Tetragonal Pt2TiAl6 from first principles

This crystal was derived from Pt2CuAl6 (I4/mmm; itself made from PtAl2 by substitution) by replacing Cu by Ti.

PBE: plane-wave DFT, gave the structure
PET-MAD-S 1.6: machine-learned potential, relaxed for itself

Computing times, on virtual CPUs of a shared Intel Xeon (Granite Rapids) server
Method | k-points | One run
PBE | 8×8×8 | 54 s on 1 CPU
r2SCAN | 8×8×8 | 3.3 min on 1 CPU
PET-MAD-S 1.6 | n/a | under 1 s on 1 CPU
One run is the wall time to compute the 9-atom cell from scratch, at fixed geometry with those k-points, plus any analysis of its bands, orbitals and charges, which differs between methods.

The density of states is a broadened average over interpolated bands, and can be 20% or more from the value at the Fermi level itself. PBE: This metal's shear constants change too much with the k-mesh or smearing to give.

Property | Method and value
Formation energy (eV/atom) | PBE gives −0.485, PET-MAD-S 1.6 gives −0.533
Volume per atom (Å³) | PBE gives 18.61, PET-MAD-S 1.6 gives 18.42
Bulk modulus (GPa) | PBE gives 100, PET-MAD-S 1.6 gives 107
Density of states at E_F (states/eV per atom) | PBE gives 0.59
Highest phonon at Γ (cm⁻¹) | PBE gives 324, PET-MAD-S 1.6 gives 345

It has no band gap in PBE.

At 0 K, PBE finds no imaginary vibration at the zone centre.

data_Pt2TiAl6
_symmetry_space_group_name_H-M 'I4/mmm'
_symmetry_Int_Tables_number 139
_cell_length_a 4.105
_cell_length_b 4.105
_cell_length_c 19.879
_cell_angle_alpha 90
_cell_angle_beta 90
_cell_angle_gamma 90
loop_
_atom_site_label
_atom_site_fract_x
_atom_site_fract_y
_atom_site_fract_z
Al1 0 0.5 0.0943
Al2 0 0.5 0.25
Ti1 0 0 0
Pt1 0 0 0.3252